Crystal record: H2TaNbO6 (R3)

This crystal was built from Li2TaNbO6 (R3; itself made from LiNbO3 by substitution) by replacing Li by H.

We optimised the atoms and lattice with plane-wave PBE in VASP, keeping the symmetry. We then ran the hybrid HSE06@PBE (GPAW) on the result. For comparison we relaxed it with the machine-learned potential MACE-MPA-0.

Computing times, on virtual CPUs of a shared server
Method | k-points | One run
PBE (VASP) | 7×7×7 | not given
HSE06@PBE (GPAW) | 4×4×4 | 3.8 min on 4 CPUs
MACE-MPA-0 | n/a | under 1 s on 1 CPU
One run is the wall time to compute the 10-atom cell from scratch, at fixed geometry with those k-points, plus any analysis of its bands, orbitals and charges, which differs between methods.

A machine-learned potential finds that this structure, once disturbed, distorts and gains at least 273 meV per atom. In PBE, the valence edge lies off the points of symmetry and was only roughly located, which at times puts the hole mass 10% or more off.

The crystal is trigonal (R3). Its primitive cell in fractional coordinates:
a, b, c = 5.545, 5.545, 5.545 Å; α, β, γ = 50°, 50°, 50°
H 0.2463 0.2463 0.2463
H 0.746 0.746 0.746
O 0.7487 0.0588 0.4325
O 0.4325 0.7487 0.0588
O 0.0588 0.4325 0.7487
O 0.5598 0.248 0.9325
O 0.248 0.9325 0.5598
O 0.9325 0.5598 0.248
Nb 0.9855 0.9855 0.9855
Ta 0.4857 0.4857 0.4857

Property | Method and value
Band gap (eV) | PBE gives 2.43, HSE06@PBE gives 4.26
Formation energy (eV/atom) | PBE gives −1.945, MACE-MPA-0 gives −2.089
Volume per atom (Å³) | PBE gives 9.21, MACE-MPA-0 gives 9.29
Harmonic-mean electron mass (m_e) | PBE gives 0.715
Harmonic-mean hole mass (m_e) | PBE gives 1.02

In PBE the gap is indirect; the valence edge is mainly O p; the conduction edge is mainly Nb d and Ta d.

At 0 K, MACE-MPA-0 finds it unstable, with imaginary vibration at the zone centre (down to 1339i cm⁻¹).